Orthorhombic VCrRh10 from first principles

VCrRh10 was derived from CrRh5 (P-62m) by replacing 50% of the Cr by V in an ordered pattern.

Method
Structure relaxed by PBEsol in our DFT code. Also run on that structure: the hybrid HSE06 (our DFT code). Relaxed separately: the machine-learned potential SevenNet-0.

Computing times, on virtual CPUs of a shared AMD EPYC server
Method | k-points | One run
PBEsol (our DFT code) | 7×7×7 | 2 min on 1 CPU
OFR2 (VASP) | 7×7×7 | not given
r2SCAN (VASP) | 7×7×7 | not given
HSE06 (our DFT code) | 7×7×7 | 2.3 min on 12 CPUs
SevenNet-0 | n/a | under 1 s on 1 CPU
One run is the wall time to compute the 12-atom cell from scratch, at fixed geometry with those k-points, plus any analysis of its bands, orbitals and charges, which differs between methods.

The properties listed below are for a state with no moment on Cr. HSE06 tends to make a metal's bands too wide and its moments too large, so a GGA is often nearer to measurement. The density of states is a broadened average over interpolated bands, and can be 20% or more from the value at the Fermi level itself.

Properties
Property | PBEsol | HSE06 | SevenNet-0
Formation energy (eV/atom) | −0.161 | n/a | −0.145
Volume per atom (Å³) | 13.24 | n/a | 14.02
Bulk modulus (GPa) | n/a | n/a | 243
Density of states within 0.4 eV of E_F (states/eV per atom) | 1.13 | 0.82 | n/a

It has no band gap in PBEsol, and the states at the Fermi level are mainly Rh d. It has none in HSE06 either.

Stability
At 0 K, SevenNet-0 finds no imaginary vibration at the zone centre.

Structure
The crystal is orthorhombic (Imm2). Its primitive cell in extended XYZ format, in Å:
12
Lattice="2.3214 4.0205 4.2552 -4.6425 -0.0001 -4.2552 -2.3214 -4.0205 4.2552" pbc="T T T"
V -2.32 4.019 0
Cr -0.001 0.001 4.255
Rh -2.32 -1.334 4.255
Rh 0 2.676 4.255
Rh -2.317 1.338 4.255
Rh -2.327 1.342 0
Rh -3.108 0 -2.117
Rh -3.108 0 2.117
Rh -5.409 -1.329 2.117
Rh -5.409 -1.329 -2.117
Rh -0.767 1.329 2.13
Rh -3.088 -2.692 2.125